Crystal record: Pd3Fe2Ge4O14 (P321)

The starting structure is that of Pb3Ga2Ge4O14 (P321), with Ga replaced by Fe, and Pb replaced by Pd.

Method
VASP relaxed the atoms and the lattice in PBE+U, with PBE PAW potentials (O, Fe_pv, Ge_d, Pd), a 520 eV cutoff, Gaussian smearing of 0.05 eV, U = 5.3 eV on Fe d and 3×3×5 k-points along the computed cell's own vectors. r2SCAN was run once at that geometry, with no U, from the same starting spins. The spins are collinear and spin–orbit coupling is left out, so no moment has an orbital part. An atom's moment is the part within a sphere round it, so the atoms' moments needn't add up to the cell's. In a test, such moments on V to Ni lay typically 0.2 to 0.4 μB from measured ordered moments. In a test, a search of spin orders like the one below ended with antiparallel spins for three in four known antiferromagnets, and with parallel ones for seven in eight ferromagnets.

Computing times, on virtual CPUs of a shared server
Method | k-points | Work | Runs | Total CPU time
PBE+U (VASP) | 3×3×5 | 1 cell of 23 atoms, relaxed | 3 | 57 min
r2SCAN (VASP) | 3×3×5 | 1 cell of 23 atoms, fixed geometry | 1 | 44 min
A total includes any relaxation, mostly from another method's geometry, and further runs for band edges, spin states, other properties or references, whose cells and meshes can differ.

A machine-learned potential finds that the relaxed structure, once disturbed, distorts and gains about 65 meV per atom or more. The PBE+U formation energy is against the pure elements, each relaxed by the same method but with no U on Fe. It includes the fitted corrections of Wang et al. (2021) that the Materials Project uses: −0.687 eV for each O and −2.256 eV for each Fe. In a test on known compounds, such values lay typically 0.05 eV per atom from measured enthalpies, and over 0.18 in one case of ten. It doesn't show whether the crystal is stable against other compounds.

Results
Net spin moment of the 23-atom cell: PBE+U gives 4.00 μB, r2SCAN gives 4.00 μB
Formation energy: PBE+U gives −1.355 eV/atom
Volume: PBE+U gives 12.34 Å³ per atom

In PBE+U the state given has antiparallel spins that don't cancel, and a gap at the computed k-points. Its spins started with sizes of 5 μB on Fe. The crystal was first relaxed from a start with parallel spins, and one other pattern of signs was then tried at that geometry. The first state is the one given. The other had antiparallel spins that cancel, and lay 329 meV per atom of Fe above it. An order that wasn't tried may lie lower. The relaxation kept the symmetry of the atoms and their starting spins. Any distortions of under 0.02 Å were then averaged out.

Structure
The crystal is trigonal (P321). Its 23-atom cell in fractional coordinates:
a, b, c = 8.204, 8.204, 4.87 Å; α, β, γ = 90°, 90°, 120°
O 0.6667 0.3333 0.8435
O 0.5515 0.6868 0.698
O 0.3132 0.8647 0.698
O 0.7874 0.928 0.2407
O 0.1406 0.2126 0.2407
O 0.8647 0.3132 0.302
O 0.8594 0.072 0.7593
O 0.4485 0.1353 0.302
O 0.6868 0.5515 0.302
O 0.072 0.8594 0.2407
O 0.928 0.7874 0.7593
O 0.1353 0.4485 0.698
O 0.3333 0.6667 0.1565
O 0.2126 0.1406 0.7593
Fe 0.6667 0.3333 0.4695
Fe 0.3333 0.6667 0.5305
Ge 0.2368 0 0.5
Ge 0 0 0
Ge 0 0.2368 0.5
Ge 0.7632 0.7632 0.5
Pd 0.5365 0 0
Pd 0 0.5365 0
Pd 0.4635 0.4635 0

Spin moments in μB, in the same order of atoms:
PBE+U: −0.16 −0.02 −0.02 −0.02 −0.02 −0.02 −0.02 −0.02 −0.02 −0.02 −0.02 −0.02 −0.16 −0.02 4.14 4.14 0.01 0.00 0.01 0.01 −1.25 −1.25 −1.25
r2SCAN: −0.06 0.02 0.02 −0.01 −0.01 0.02 −0.01 0.02 0.02 −0.01 −0.01 0.02 −0.06 −0.01 3.90 3.90 0.01 0.00 0.01 0.01 −1.34 −1.34 −1.34